Relaxed structures: Al4CO4

A uniaxial stress strained Al4CO4 along [001]. Positive strain is tensile. The atoms and the rest of the lattice relaxed, so that the only stress is the imposed one.

Al4CO4 (Cmc21), relaxed in PBEsol (GPAW):
{"group": "Cmc2_1", "cell": {"a": 5.782, "b": 8.578, "c": 9.149}, "sites": [["Al", "4a", 0, 0.0617, 0.7891], ["Al", "4a", 0, 0.3974, 0.71], ["Al", "8b", 0.2293, 0.3358, 0.9997], ["C", "4a", 0, 0.1948, 0.6151], ["O", "4a", 0, 0.1949, 0.9452], ["O", "4a", 0, 0.4418, 0.0895], ["O", "8b", 0.2443, 0.0659, 0.3234]]}

Al4CO4 (Cmc21), +0.5% uniaxial strain along [001], relaxed in r2SCAN (VASP):
{"group": "Cmc2_1", "cell": {"a": 5.729, "b": 8.517, "c": 9.136}, "sites": [["Al", "4a", 0, 0.062, 0.7898], ["Al", "4a", 0, 0.3984, 0.7099], ["Al", "8b", 0.2289, 0.3363, 0.9994], ["C", "4a", 0, 0.1949, 0.6152], ["O", "4a", 0, 0.1956, 0.9444], ["O", "4a", 0, 0.4423, 0.089], ["O", "8b", 0.2451, 0.0652, 0.324]]}

Al4CO4 (Cmc21), +0.5% uniaxial strain along [001], relaxed in PBEsol (GPAW):
{"group": "Cmc2_1", "cell": {"a": 5.775, "b": 8.562, "c": 9.194}, "sites": [["Al", "4a", 0, 0.0619, 0.789], ["Al", "4a", 0, 0.3974, 0.7103], ["Al", "8b", 0.2295, 0.3362, 0.9996], ["C", "4a", 0, 0.1945, 0.6152], ["O", "4a", 0, 0.1952, 0.9446], ["O", "4a", 0, 0.4422, 0.0894], ["O", "8b", 0.2446, 0.0657, 0.3237]]}

Al4CO4 (Cmc21), +0.5% uniaxial strain along [001], relaxed in r2SCAN+D4 (VASP):
{"group": "Cmc2_1", "cell": {"a": 5.722, "b": 8.486, "c": 9.112}, "sites": [["Al", "4a", 0, 0.0612, 0.7896], ["Al", "4a", 0, 0.3983, 0.7097], ["Al", "8b", 0.2289, 0.3355, 0.9995], ["C", "4a", 0, 0.1946, 0.6152], ["O", "4a", 0, 0.1941, 0.9452], ["O", "4a", 0, 0.4418, 0.0891], ["O", "8b", 0.2451, 0.066, 0.3238]]}

Al4CO4 (Cmc21), +1% uniaxial strain along [001], relaxed in r2SCAN (VASP):
{"group": "Cmc2_1", "cell": {"a": 5.723, "b": 8.501, "c": 9.181}, "sites": [["Al", "4a", 0, 0.0622, 0.7897], ["Al", "4a", 0, 0.3984, 0.7101], ["Al", "8b", 0.2291, 0.3367, 0.9993], ["C", "4a", 0, 0.1946, 0.6153], ["O", "4a", 0, 0.1959, 0.9439], ["O", "4a", 0, 0.4426, 0.0889], ["O", "8b", 0.2453, 0.065, 0.3243]]}

Al4CO4 (Cmc21), +1% uniaxial strain along [001], relaxed in PBEsol (GPAW):
{"group": "Cmc2_1", "cell": {"a": 5.769, "b": 8.545, "c": 9.24}, "sites": [["Al", "4a", 0, 0.0621, 0.789], ["Al", "4a", 0, 0.3974, 0.7106], ["Al", "8b", 0.2296, 0.3366, 0.9995], ["C", "4a", 0, 0.1942, 0.6153], ["O", "4a", 0, 0.1955, 0.944], ["O", "4a", 0, 0.4426, 0.0894], ["O", "8b", 0.2448, 0.0656, 0.324]]}

Al4CO4 (Cmc21), +1% uniaxial strain along [001], relaxed in r2SCAN+D4 (VASP):
{"group": "Cmc2_1", "cell": {"a": 5.716, "b": 8.47, "c": 9.157}, "sites": [["Al", "4a", 0, 0.0615, 0.7895], ["Al", "4a", 0, 0.3983, 0.71], ["Al", "8b", 0.229, 0.336, 0.9993], ["C", "4a", 0, 0.1943, 0.6153], ["O", "4a", 0, 0.1945, 0.9445], ["O", "4a", 0, 0.4422, 0.089], ["O", "8b", 0.2453, 0.0658, 0.3241]]}

Al4CO4 (Cmc21), +1.5% uniaxial strain along [001], relaxed in r2SCAN (VASP):
{"group": "Cmc2_1", "cell": {"a": 5.717, "b": 8.486, "c": 9.227}, "sites": [["Al", "4a", 0, 0.0625, 0.7896], ["Al", "4a", 0, 0.3984, 0.7104], ["Al", "8b", 0.2292, 0.3371, 0.9992], ["C", "4a", 0, 0.1943, 0.6154], ["O", "4a", 0, 0.1962, 0.9433], ["O", "4a", 0, 0.443, 0.0888], ["O", "8b", 0.2455, 0.0648, 0.3246]]}

Al4CO4 (Cmc21), +1.5% uniaxial strain along [001], relaxed in PBEsol (GPAW):
{"group": "Cmc2_1", "cell": {"a": 5.763, "b": 8.529, "c": 9.286}, "sites": [["Al", "4a", 0, 0.0624, 0.7889], ["Al", "4a", 0, 0.3974, 0.7108], ["Al", "8b", 0.2298, 0.337, 0.9993], ["C", "4a", 0, 0.1939, 0.6154], ["O", "4a", 0, 0.1958, 0.9435], ["O", "4a", 0, 0.4429, 0.0893], ["O", "8b", 0.245, 0.0654, 0.3243]]}

Al4CO4 (Cmc21), +1.5% uniaxial strain along [001], relaxed in r2SCAN+D4 (VASP):
{"group": "Cmc2_1", "cell": {"a": 5.71, "b": 8.457, "c": 9.203}, "sites": [["Al", "4a", 0, 0.0619, 0.7895], ["Al", "4a", 0, 0.3983, 0.7103], ["Al", "8b", 0.2292, 0.3365, 0.9992], ["C", "4a", 0, 0.1941, 0.6154], ["O", "4a", 0, 0.195, 0.9439], ["O", "4a", 0, 0.4426, 0.0889], ["O", "8b", 0.2455, 0.0655, 0.3244]]}

Al4CO4 (Cmc21), +1.5% uniaxial strain along [001], other dimensions held, relaxed in r2SCAN (VASP):
{"group": "Cmc2_1", "cell": {"a": 5.735, "b": 8.532, "c": 9.227}, "sites": [["Al", "4a", 0, 0.063, 0.7899], ["Al", "4a", 0, 0.3987, 0.7104], ["Al", "8b", 0.2291, 0.3376, 0.9992], ["C", "4a", 0, 0.1947, 0.6153], ["O", "4a", 0, 0.1976, 0.9429], ["O", "4a", 0, 0.443, 0.0889], ["O", "8b", 0.2454, 0.064, 0.3247]]}

Al4CO4 (Cmc21), +1.5% uniaxial strain along [001], other dimensions held, relaxed in PBEsol (GPAW):
{"group": "Cmc2_1", "cell": {"a": 5.782, "b": 8.578, "c": 9.286}, "sites": [["Al", "4a", 0, 0.063, 0.7892], ["Al", "4a", 0, 0.3976, 0.7109], ["Al", "8b", 0.2296, 0.3376, 0.9994], ["C", "4a", 0, 0.1944, 0.6153], ["O", "4a", 0, 0.1974, 0.9429], ["O", "4a", 0, 0.443, 0.0893], ["O", "8b", 0.2449, 0.0645, 0.3244]]}

Al4CO4 (Cmc21), +1.5% uniaxial strain along [001], other dimensions held, relaxed in r2SCAN+D4 (VASP):
{"group": "Cmc2_1", "cell": {"a": 5.728, "b": 8.501, "c": 9.203}, "sites": [["Al", "4a", 0, 0.0623, 0.7897], ["Al", "4a", 0, 0.3986, 0.7103], ["Al", "8b", 0.229, 0.3369, 0.9992], ["C", "4a", 0, 0.1945, 0.6153], ["O", "4a", 0, 0.1962, 0.9435], ["O", "4a", 0, 0.4426, 0.089], ["O", "8b", 0.2454, 0.0648, 0.3245]]}
